Magnetic moments of CaP2Cr2O8 (R-3)

The starting structure is that of BaNi2As2O8 (R-3), with Ni replaced by Cr, As replaced by P, and Ba replaced by Ca.

VASP relaxed the atoms and the lattice in PBE+U, with PBE PAW potentials (O, P, Ca_pv, Cr_pv), a 520 eV cutoff, Gaussian smearing of 0.05 eV, U = 3.7 eV on Cr d and 5×5×5 k-points along the computed cell's own vectors. r2SCAN was run once at that geometry, with no U, from the same starting spins. Its potential for Cr has the 3p shell in the core. The spins are collinear and spin–orbit coupling is left out, so no moment has an orbital part. An atom's moment is the part within a sphere round it, so the atoms' moments needn't add up to the cell's. In a test, such moments on V to Ni lay typically 0.2 to 0.4 μB from measured ordered moments. In a test, a search of spin orders like the one below ended with antiparallel spins for three in four known antiferromagnets, and with parallel ones for seven in eight ferromagnets.

Computing times, on virtual CPUs of a shared server
Method | k-points | Work | Runs | Total CPU time
PBE+U (VASP) | 5×5×5 | 1 cell of 13 atoms, relaxed | 6 | 75 min
r2SCAN (VASP) | 5×5×5 | 1 cell of 13 atoms, fixed geometry | 1 | 8.4 min
A total includes any relaxation, mostly from another method's geometry, and further runs for band edges, spin states, other properties or references, whose cells and meshes can differ.

A machine-learned potential finds that the relaxed structure, once disturbed, distorts and gains about 74 meV per atom or more. The PBE+U formation energy is against the pure elements, each relaxed by the same method but with no U on Cr. It includes the fitted corrections of Wang et al. (2021) that the Materials Project uses: −0.687 eV for each O and −1.999 eV for each Cr. In a test on known compounds, such values lay typically 0.05 eV per atom from measured enthalpies, and over 0.18 in one case of ten. It doesn't show whether the crystal is stable against other compounds.

Property | Method and value
Net spin moment of the 13-atom cell | PBE+U gives 8.00 μB, r2SCAN gives 8.00 μB
Formation energy | PBE+U gives −2.547 eV/atom
Volume | PBE+U gives 11.57 Å³ per atom

In PBE+U the state given has parallel spins, and a gap at the computed k-points. Its spins started with sizes of 4 μB on Cr. The crystal was first relaxed from a start with parallel spins, and two other patterns of signs were then tried at that geometry. The first state is the one given. The nearest other had antiparallel spins that cancel, and lay within 1 meV per atom of Cr of it, above or below. So small a difference leaves the true order open. The relaxation kept the symmetry of the atoms and their starting spins. Any distortions of under 0.02 Å were then averaged out.

The crystal is trigonal, R-3 (No. 148, hexagonal axes), with a = 4.972 Å, c = 21.066 Å. These and the sites are of the conventional cell, and the computed one has 13 atoms.

Element | Site | Position | Spin moment in PBE+U (μB) | Spin moment in r2SCAN (μB)
O | 6c | 0, 0, 0.1579 | 0.00 | 0.00
O | 18f | 0.0336, 0.3136, 0.0606 | −0.02 | 0.01
P | 6c | 0, 0, 0.0859 | 0.02 | 0.02
Ca | 3b | 0, 0, 1/2 | 0.01 | 0.01
Cr | 6c | 0, 0, 0.3213 | 3.79 | 3.76